ScNbO4 (P-4m2)

This crystal was modelled from YNbO4 (P-4m2; itself made from HfO2 by substitution) by replacing Y by Lu, then replacing Lu by Sc.

How was it computed?
The geometry is from LDA (VASP, 520 eV cutoff) under symmetry constraints. Single-point runs followed with r2SCAN (VASP). Values from the machine-learned potential MACE-MPA-0 follow a separate relaxation.

Computing times, on virtual CPUs of a shared server
Method | k-points | One run
LDA (VASP) | 10×10×7 | 77 s on 1 CPU
r2SCAN (VASP) | 10×10×7 | 5 min on 1 CPU
MACE-MPA-0 | n/a | under 1 s on 1 CPU
One run is the wall time to compute the 6-atom cell from scratch, at fixed geometry with those k-points, plus any analysis of its bands, orbitals and charges, which differs between methods.

A machine-learned potential finds that this structure, once disturbed, distorts and gains at least 73 meV per atom.

Where are the atoms?
The crystal is tetragonal, P-4m2 (No. 115), with a = 3.458 Å, c = 5.085 Å. Its sites are O 2g (1/2, 0, 0.317), 2g (0, 1/2, 0.211); Sc 1a (0, 0, 0); Nb 1c (1/2, 1/2, 1/2). Sc has 8 O at 2.03 to 2.36 Å; Nb has 8 O at 1.96 to 2.27 Å.

What does the calculation predict?
Property | Method and value
Band gap (eV) | LDA gives 1.77, r2SCAN gives 2.27
Formation energy (eV/atom) | LDA gives −3.414
Volume per atom (Å³) | LDA gives 10.13, MACE-MPA-0 gives 10.88
Harmonic-mean hole mass (m_e) | LDA gives 1.18, r2SCAN gives 1.19

In LDA the gap is indirect; the valence edge is mainly O p; the conduction edge is mainly Nb d.

What is known of its stability?
At 0 K, MACE-MPA-0 finds it unstable, with imaginary vibration at the zone centre (down to 130i cm⁻¹).